Relaxed structures: YGaAl2O6

Biaxial strain was applied to YGaAl2O6 in the (0001) plane. Positive strain is tensile. The atoms and the rest of the lattice relaxed, so that the only stress is the imposed one.

YGaAl2O6 (R32), relaxed in PBE (VASP):
{"group": "R32", "cell": {"a": 5.167, "c": 27.56}, "sites": [["Al", "6c", 0, 0, 0.0525], ["Al", "6c", 0, 0, 0.4492], ["Ga", "6c", 0, 0, 0.1919], ["O", "9d", 0, 0.732, 0], ["O", "9e", 0, 0.7078, 0.5], ["O", "18f", 0.0023, 0.3385, 0.7539], ["Y", "6c", 0, 0, 0.2995]]}

YGaAl2O6 (R32), +1% biaxial strain in the (0001) plane, relaxed in PBE (VASP):
{"group": "R32", "cell": {"a": 5.218, "c": 27.368}, "sites": [["Al", "6c", 0, 0, 0.0513], ["Al", "6c", 0, 0, 0.4476], ["Ga", "6c", 0, 0, 0.3087], ["O", "9d", 0, 0.7078, 0], ["O", "9e", 0, 0.7327, 0.5], ["O", "18f", 0.0016, 0.3381, 0.2536], ["Y", "6c", 0, 0, 0.2001]]}

YGaAl2O6 (R32), +2% biaxial strain in the (0001) plane, relaxed in PBE (VASP):
{"group": "R32", "cell": {"a": 5.27, "c": 27.18}, "sites": [["Al", "6c", 0, 0, 0.0518], ["Al", "6c", 0, 0, 0.4478], ["Ga", "6c", 0, 0, 0.3094], ["O", "9d", 0, 0.7076, 0], ["O", "9e", 0, 0.7334, 0.5], ["O", "18f", 0.0007, 0.3377, 0.2534], ["Y", "6c", 0, 0, 0.1997]]}

YGaAl2O6 (R32), +3% biaxial strain in the (0001) plane, relaxed in PBE (VASP):
{"group": "R32", "cell": {"a": 5.322, "c": 26.996}, "sites": [["Al", "6c", 0, 0, 0.0523], ["Al", "6c", 0, 0, 0.448], ["Ga", "6c", 0, 0, 0.3101], ["O", "9d", 0, 0.7073, 0], ["O", "9e", 0, 0.734, 0.5], ["O", "18f", 0.0002, 0.3376, 0.7469], ["Y", "6c", 0, 0, 0.1993]]}

YGaAl2O6 (R32), +3% biaxial strain in the (0001) plane, other dimensions held, relaxed in PBE (VASP):
{"group": "R32", "cell": {"a": 5.322, "c": 27.56}, "sites": [["Al", "6c", 0, 0, 0.0516], ["Al", "6c", 0, 0, 0.4476], ["Ga", "6c", 0, 0, 0.1899], ["O", "9d", 0, 0.7328, 0], ["O", "9e", 0, 0.7069, 0.5], ["O", "18f", 0.0005, 0.3388, 0.247], ["Y", "6c", 0, 0, 0.2998]]}
